Relaxed structures from a DFT study of Cu on B's site in BAs (F-43m)

They can include metastable forms, forms that only their symmetry keeps from distorting, and reference structures, such as a clean host or a free molecule. Many lattices were held, and may come from another functional.

A supercell with the defect (32 As, 31 B and 1 Cu atoms, charge -2), relaxed in r2SCAN:
64
Lattice="0 9.573 0 -9.573 0 0 0 0 9.573" pbc="T T T"
Cu 0 0 -0.001
B -7.155 2.418 0.028
B -2.418 7.155 0.028
As -3.579 1.192 1.191
As -5.968 3.606 1.188
As -1.192 3.579 1.191
As -8.381 5.994 1.191
As -3.606 5.968 1.188
As -5.994 8.381 1.191
As -8.304 1.269 1.268
As -1.269 8.304 1.268
B -7.155 0.029 2.417
B -9.544 2.418 2.417
B -4.784 2.389 2.388
B -7.184 4.79 2.388
B -2.389 4.784 2.388
B -4.79 7.184 2.388
B -0.029 7.155 2.417
B -2.418 9.544 2.417
As -5.968 1.189 3.605
As -1.192 1.192 3.578
As -8.384 3.606 3.605
As -3.586 3.586 3.585
As -5.987 5.987 3.585
As -1.189 5.968 3.605
As -8.381 8.381 3.578
As -3.606 8.384 3.605
B -4.787 0 4.785
B 0 0 4.786
B -7.184 2.389 4.789
B -2.389 2.389 4.782
B -4.787 4.787 4.786
B 0 4.787 4.785
B -7.184 7.184 4.782
B -2.389 7.184 4.789
As -8.381 1.192 5.993
As -3.606 1.189 5.966
As -5.987 3.586 5.986
As -1.189 3.606 5.966
As -8.384 5.968 5.966
As -3.586 5.987 5.986
As -5.968 8.384 5.966
As -1.192 8.381 5.993
B -2.418 0.029 7.154
B -4.79 2.389 7.183
B -0.029 2.418 7.154
B -7.184 4.784 7.183
B -2.389 4.79 7.183
B -9.544 7.155 7.154
B -4.784 7.184 7.183
B -7.155 9.544 7.154
As -1.269 1.269 8.303
As -8.304 8.304 8.303
As -5.994 1.192 8.38
As -8.381 3.579 8.38
As -3.606 3.606 8.383
As -5.968 5.968 8.383
As -1.192 5.994 8.38
As -3.579 8.381 8.38
B -2.418 2.418 9.543
B -7.155 7.155 9.543
B -4.787 0 9.572
B -4.787 4.787 9.572
B 0 4.787 9.572

A supercell with the defect (108 As, 107 B and 1 Cu atoms, charge -2), relaxed in r2SCAN:
216
Lattice="0 14.3596 0 -14.3596 0 0 0 0 14.3596" pbc="T T T"
B -9.576 0 0
B -4.783 0.001 -0.001
Cu 0 0 0
B -11.938 2.422 0.031
B -7.18 2.393 0
B -9.556 4.804 0.007
B 0 4.784 0
B -11.966 7.18 0
B -7.179 7.18 0.001
B -2.393 7.18 0
B -4.803 9.556 0.005
B 0.001 9.576 -0.001
B -2.421 11.938 0.028
B -7.179 11.967 0
As -8.378 1.196 1.197
As -3.578 1.192 1.191
As -10.746 3.613 1.194
As -5.983 3.591 1.196
As -1.192 3.577 1.192
As -13.163 5.981 1.197
As -8.369 5.991 1.196
As -3.591 5.983 1.196
As -10.769 8.377 1.196
As -5.991 8.369 1.196
As -1.196 8.378 1.196
As -3.613 10.747 1.192
As -13.167 10.782 1.191
As -8.377 10.768 1.196
As -10.782 13.167 1.192
As -5.981 13.163 1.196
As -13.086 1.273 1.276
As -1.274 13.086 1.274
B -11.935 0.031 2.424
B -7.179 0 2.393
B -14.329 2.425 2.424
B -9.568 2.398 2.398
B -4.781 2.387 2.386
B -11.962 4.791 2.398
B -7.178 4.788 2.394
B -2.387 4.782 2.387
B -9.572 7.182 2.394
B -4.787 7.179 2.393
B 0 7.18 2.393
B -11.972 9.578 2.386
B -7.18 9.573 2.393
B -2.396 9.57 2.396
B -0.028 11.938 2.421
B -9.577 11.973 2.387
B -4.789 11.963 2.396
B -2.421 14.331 2.421
As -10.745 1.193 3.615
As -5.982 1.196 3.591
As -1.191 1.192 3.578
As -13.166 3.614 3.615
As -8.374 3.591 3.592
As -3.585 3.585 3.585
As -10.769 5.986 3.592
As -5.981 5.982 3.59
As -1.196 5.983 3.591
As -13.164 8.377 3.591
As -8.378 8.378 3.59
As -3.59 8.374 3.59
As -1.192 10.747 3.613
As -10.774 10.774 3.585
As -5.985 10.769 3.59
As -13.167 13.168 3.578
As -8.377 13.164 3.591
As -3.613 13.167 3.613
B -9.554 0.005 4.804
B 0.001 0.001 4.783
B -11.962 2.398 4.792
B -7.178 2.394 4.787
B -2.386 2.387 4.781
B -14.354 4.805 4.804
B -9.572 4.787 4.787
B -4.784 4.784 4.784
B -11.966 7.182 4.787
B -7.179 7.18 4.786
B -2.393 7.179 4.787
B -9.575 9.576 4.784
B -4.786 9.574 4.786
B -0.005 9.556 4.803
B -11.972 11.973 4.781
B -7.18 11.966 4.787
B -2.396 11.963 4.789
B -4.803 14.354 4.803
As -13.163 1.196 5.982
As -8.369 1.196 5.992
As -3.591 1.196 5.982
As -10.769 3.591 5.987
As -5.982 3.59 5.982
As -1.196 3.591 5.983
As -13.164 5.991 5.992
As -8.377 5.983 5.984
As -3.59 5.982 5.981
As -10.77 8.378 5.982
As -5.983 8.377 5.983
As -1.196 8.369 5.991
As -13.164 10.768 5.982
As -8.378 10.77 5.981
As -3.59 10.769 5.985
As -10.769 13.163 5.983
As -5.991 13.164 5.991
As -1.196 13.163 5.981
B -11.966 0 7.18
B -7.179 -0.001 7.179
B -2.393 0 7.179
B -9.573 2.393 7.182
B -4.787 2.394 7.178
B 0 2.393 7.18
B -11.966 4.787 7.182
B -7.18 4.786 7.18
B -2.394 4.788 7.178
B -9.574 7.18 7.18
B -4.786 7.18 7.179
B -0.001 7.18 7.179
B -11.966 9.572 7.178
B -7.179 9.574 7.179
B -2.393 9.573 7.18
B -9.572 11.966 7.178
B -4.787 11.966 7.18
B 0 11.967 7.179
As -10.769 1.195 8.378
As -5.992 1.196 8.369
As -1.197 1.196 8.379
As -13.165 3.59 8.378
As -8.379 3.589 8.379
As -3.592 3.591 8.374
As -10.77 5.981 8.379
As -5.984 5.983 8.377
As -1.196 5.991 8.369
As -13.164 8.368 8.369
As -8.377 8.376 8.377
As -3.59 8.378 8.378
As -10.769 10.768 8.374
As -5.981 10.77 8.378
As -1.196 10.768 8.377
As -13.163 13.162 8.379
As -8.369 13.164 8.369
As -3.591 13.164 8.377
B -4.804 0.005 9.554
B 0 0 9.576
B -11.974 2.386 9.579
B -7.182 2.393 9.573
B -2.398 2.398 9.568
B -9.576 4.783 9.576
B -4.787 4.787 9.572
B -0.007 4.804 9.556
B -11.966 7.177 9.573
B -7.18 7.18 9.574
B -2.394 7.182 9.572
B -14.354 9.555 9.554
B -9.572 9.572 9.572
B -4.784 9.576 9.575
B -11.962 11.962 9.568
B -7.178 11.966 9.572
B -2.387 11.973 9.577
B -9.556 14.353 9.556
As -3.615 1.193 10.745
As -1.194 3.613 10.746
As -13.166 10.744 10.745
As -10.746 13.166 10.746
As -13.169 1.19 10.784
As -8.378 1.195 10.769
As -10.775 3.584 10.775
As -5.987 3.591 10.769
As -13.165 5.981 10.769
As -8.379 5.981 10.77
As -3.592 5.986 10.769
As -10.769 8.372 10.769
As -5.982 8.378 10.77
As -1.196 8.377 10.769
As -8.374 10.768 10.769
As -3.585 10.774 10.774
As -5.983 13.163 10.769
As -1.192 13.167 10.782
B -2.424 0.031 11.935
B -0.031 2.422 11.938
B -14.329 11.935 11.935
B -11.938 14.329 11.938
B -7.18 0 11.966
B -9.579 2.386 11.974
B -4.792 2.398 11.962
B -11.974 4.781 11.974
B -7.182 4.787 11.966
B -2.398 4.791 11.962
B -9.573 7.177 11.966
B -4.787 7.182 11.966
B 0 7.18 11.966
B -11.962 9.568 11.962
B -7.178 9.572 11.966
B -2.386 9.578 11.972
B -9.568 11.962 11.962
B -4.781 11.973 11.972
As -1.276 1.273 13.086
As -13.086 13.083 13.086
As -10.784 1.19 13.169
As -5.982 1.196 13.163
As -13.169 3.576 13.169
As -8.378 3.59 13.165
As -3.615 3.614 13.166
As -10.769 5.981 13.165
As -5.992 5.991 13.164
As -1.197 5.981 13.163
As -13.163 8.377 13.163
As -8.369 8.368 13.164
As -3.591 8.377 13.164
As -10.745 10.744 13.167
As -5.982 10.768 13.164
As -1.191 10.782 13.167
As -8.378 13.162 13.163
As -3.578 13.168 13.167
B -2.424 2.425 14.329
B -11.935 11.935 14.329
B -4.804 4.805 14.354
B -9.554 9.555 14.354

A supercell with the defect (32 As, 31 B and 1 Cu atoms, charge -2), relaxed in HSE06 with r2SCAN's correction to the forces for the k-mesh:
64
Lattice="0 9.5368 0 -9.5368 0 0 0 0 9.5368" pbc="T T T"
B -4.767 0.001 -0.001
B -7.125 2.412 0.026
B -9.536 4.769 -0.001
B -2.41 7.127 0.026
As -3.566 1.186 1.188
As -5.945 3.592 1.185
As -1.189 3.564 1.189
As -3.594 5.943 1.186
As -8.35 5.971 1.188
As -5.973 8.348 1.189
As -8.267 1.27 1.272
As -1.273 8.264 1.273
B -7.125 0.028 2.41
B -9.509 2.412 2.41
B -4.764 2.381 2.379
B -7.156 4.772 2.379
B -2.379 4.766 2.379
B -0.026 7.127 2.41
B -4.771 7.158 2.379
B -2.41 9.51 2.41
As -5.945 1.183 3.594
As -1.188 1.186 3.566
As -8.353 3.592 3.594
As -3.573 3.571 3.574
As -1.186 5.943 3.594
As -5.965 5.963 3.574
As -8.35 8.348 3.566
As -3.594 8.351 3.594
B -9.536 0.001 4.767
B -4.768 0.002 4.768
B -7.156 2.381 4.77
B -2.379 2.381 4.764
B -9.535 4.769 4.768
B -4.767 4.769 4.767
B -7.156 7.158 4.764
B -2.379 7.158 4.771
As -3.594 1.183 5.945
As -1.185 3.592 5.945
As -8.353 5.943 5.945
As -5.945 8.351 5.945
As -8.35 1.187 5.972
As -5.966 3.571 5.966
As -3.573 5.963 5.966
As -1.188 8.348 5.973
B -2.41 0.028 7.125
B -0.026 2.412 7.125
B -9.508 7.127 7.125
B -7.125 9.511 7.125
B -4.77 2.381 7.156
B -7.156 4.767 7.156
B -2.379 4.772 7.156
B -4.764 7.158 7.156
As -1.272 1.27 8.267
As -8.267 8.265 8.267
As -5.972 1.186 8.35
As -8.35 3.564 8.35
As -3.593 3.592 8.353
As -5.945 5.943 8.353
As -1.188 5.971 8.35
As -3.566 8.348 8.35
Cu -9.535 0.001 9.536
B -2.41 2.412 9.508
B -4.767 4.769 9.535
B -7.125 7.127 9.508

A supercell with the defect (32 As, 31 B and 1 Cu atoms, charge -2), relaxed in PBEsol with r2SCAN's correction to the forces for the k-mesh:
64
Lattice="0 9.5552 0 -9.5552 0 0 0 0 9.5552" pbc="T T T"
Cu -9.554 0.001 -0.001
B -4.777 0.001 -0.001
B -7.14 2.415 0.025
B -4.776 4.779 0
B 0.001 4.778 -0.001
B -2.413 7.142 0.026
As -3.573 1.189 1.191
As -5.957 3.598 1.187
As -1.191 3.571 1.191
As -8.366 5.983 1.191
As -3.6 5.955 1.188
As -5.985 8.364 1.191
As -8.287 1.268 1.27
As -1.27 8.285 1.27
B -7.14 0.028 2.414
B -9.527 2.415 2.413
B -4.774 2.385 2.383
B -7.17 4.781 2.383
B -2.384 4.776 2.383
B -0.026 7.142 2.413
B -4.779 7.172 2.384
B -2.413 9.529 2.413
As -5.957 1.185 3.6
As -1.191 1.189 3.573
As -8.37 3.598 3.6
As -3.58 3.578 3.58
As -5.977 5.975 3.58
As -1.188 5.955 3.6
As -8.366 8.365 3.573
As -3.6 8.368 3.6
B -4.776 0 4.776
B 0.001 0.001 4.777
B -7.17 2.385 4.779
B -2.384 2.385 4.774
B -4.777 4.778 4.777
B 0 4.779 4.776
B -7.17 7.172 4.774
B -2.383 7.172 4.779
As -8.366 1.189 5.985
As -3.6 1.185 5.957
As -5.977 3.578 5.977
As -1.188 3.598 5.957
As -8.37 5.955 5.957
As -3.58 5.975 5.977
As -5.957 8.368 5.957
As -1.191 8.364 5.985
B -2.413 0.028 7.14
B -0.025 2.415 7.14
B -9.527 7.142 7.14
B -7.14 9.53 7.14
B -4.779 2.385 7.17
B -7.17 4.776 7.17
B -2.383 4.781 7.17
B -4.774 7.172 7.17
As -1.269 1.268 8.287
As -8.287 8.286 8.287
As -5.985 1.189 8.366
As -8.367 3.571 8.366
As -3.6 3.598 8.37
As -5.957 5.955 8.37
As -1.191 5.983 8.366
As -3.573 8.365 8.366
B -2.413 2.415 9.527
B -7.14 7.142 9.527
